Crystal record: As3SbSTe5 (R3m)

As3SbSTe5 was derived from Bi3SbSTe5 (R3m; itself made from Bi2Te3 by substitution) by replacing Bi by As.

How was it computed?
The geometry is from r2SCAN+D3(BJ) (VASP, 450 eV cutoff) under symmetry constraints. Single-point runs followed with the hybrid HSE06+D3(BJ) (VASP). Values from rev-vdW-DF2 (VASP) follow a separate relaxation.

Computing times, on virtual CPUs of a shared Intel Xeon server
Method | k-points | One run
r2SCAN+D3(BJ) (VASP) | 8×8×8 | 4.6 min on 8 CPUs
rev-vdW-DF2 (VASP) | 8×8×8 | 3.4 min on 8 CPUs
r2SCAN+D4 (VASP) | 8×8×8 | 13 min on 2 CPUs
MGGAC (VASP) | 8×8×8 | 11 min on 4 CPUs
HSE06+D3(BJ) (VASP) | 5×5×5 | 46 min on 16 CPUs
One run is the wall time to compute the 10-atom cell from scratch, at fixed geometry with those k-points, plus any analysis of its bands, orbitals and charges, which differs between methods.

A machine-learned potential finds that this structure, once disturbed, distorts and gains at least 9 meV per atom. Spin-orbit coupling is left out of the properties listed below, though the crystal holds Sb and Te. The formation energy's elemental references include the S8 molecule.

Where are the atoms?
data_As3SbSTe5
_symmetry_space_group_name_H-M 'R3m'
_symmetry_Int_Tables_number 160
_cell_length_a 4.045
_cell_length_b 4.045
_cell_length_c 57.886
_cell_angle_alpha 90
_cell_angle_beta 90
_cell_angle_gamma 120
loop_
_atom_site_label
_atom_site_fract_x
_atom_site_fract_y
_atom_site_fract_z
S1 0 0 0.6099
Sb1 0 0 0.8036
Te1 0 0 0.3877
Te2 0 0 0.9942
Te3 0 0 0.1054
Te4 0 0 0.8985
Te5 0 0 0.5055
As1 0 0 0.2967
As2 0 0 0.2051
As3 0 0 0.6934

What is known of its stability?
At 0 K, the machine-learned potential PET-OMat-S+D3(BJ) finds it unstable, with imaginary vibration at the zone centre (down to 60i cm⁻¹).

What does the calculation predict?
Band gap (eV): r2SCAN+D3(BJ) gives 0.14, HSE06+D3(BJ) gives 0.24, rev-vdW-DF2 gives 0.05
Formation energy (eV/atom): r2SCAN+D3(BJ) gives −0.005, rev-vdW-DF2 gives −0.040
Volume per atom (Å³): r2SCAN+D3(BJ) gives 27.34, rev-vdW-DF2 gives 27.47

The r2SCAN+D3(BJ) gap is so narrow that the bands may be crossed or inverted.